Relaxed structures: TiWO5

Hydrostatic pressure was applied to TiWO5. The atoms and the lattice relaxed at each pressure.

TiWO5 (I4mm), at 5 GPa, relaxed in PBE (VASP):
{"group": "I4mm", "cell": {"a": 5.15, "c": 9.03}, "sites": [["O", "2a", 0, 0, 0.0007], ["O", "8c", 0.248, 0.248, 0.2507], ["Ti", "2a", 0, 0, 0.7964], ["W", "2a", 0, 0, 0.2003]]}

TiWO5 (I4mm), at 20 GPa, relaxed in PBE (VASP) (doubtful):
{"group": "I4mm", "cell": {"a": 5.156, "c": 7.757}, "sites": [["O", "2a", 0, 0, 0.9895], ["O", "8c", 0.2476, 0.2476, 0.2598], ["Ti", "2a", 0, 0, 0.7584], ["W", "2a", 0, 0, 0.2128]]}
